Orthorhombic Cd2MgZnTe4 from first principles

Cd2MgZnTe4 was modelled from CdZnTe2 (I-42d) by replacing 50% of the Zn by Mg in an ordered pattern, then rearranging the Zn and Cd atoms into a pattern of space group Ama2.

Structure relaxed by PBE in the program VASP. Also run on that structure: the hybrid HSE06@PBE (GPAW). Relaxed separately: the machine-learned potential PET-OMat-S.

Computing times, on virtual CPUs of a shared server
Method | k-points | One run
PBE (VASP) | 3×3×3 | not given
HSE06@PBE (GPAW) | 2×2×2 | 3.4 min on 6 CPUs
PET-OMat-S | n/a | under 1 s on 1 CPU
One run is the wall time to compute the 16-atom cell from scratch, at fixed geometry with those k-points, plus any analysis of its bands, orbitals and charges, which differs between methods.

Spin-orbit coupling is left out of the properties listed below, though the crystal holds Te.

Orthorhombic, Ama2 (No. 40), with a = 9.149 Å, b = 9.168 Å, c = 12.992 Å
Mg 4b (1/4, 0.247, 0.7498)
Zn 4a (0, 0, 0.0000)
Cd 4a (0, 0, 0.5011), 4b (1/4, 0.252, 0.2502)
Te 8c (0.503, 0.240, 0.1213), 4b (1/4, 0.003, 0.8837), 4b (3/4, 0.004, 0.3728)

Mg has 4 Te at 2.78 to 2.84 Å; Zn has 4 Te at 2.71 to 2.74 Å; Cd has 4 Te at 2.83 to 2.88 Å.

Property | Method and value
Band gap (eV) | PBE gives 0.99, HSE06@PBE gives 1.71
Formation energy (eV/atom) | PBE gives −0.550, PET-OMat-S gives −0.559
Volume per atom (Å³) | PBE gives 34.05, PET-OMat-S gives 34.12
Bulk modulus (GPa) | PET-OMat-S gives 36
Harmonic-mean electron mass (m_e) | PBE gives 0.095
Harmonic-mean hole mass (m_e) | PBE gives 0.24

In PBE the gap is direct in this ordered cell; the valence edge is mainly Te p; the conduction edge is mainly Te s and Zn s.

At 0 K, PET-OMat-S finds no imaginary vibration in a supercell of 64 atoms. In PBE another ordering, of space group C2, lies 7 meV/atom lower.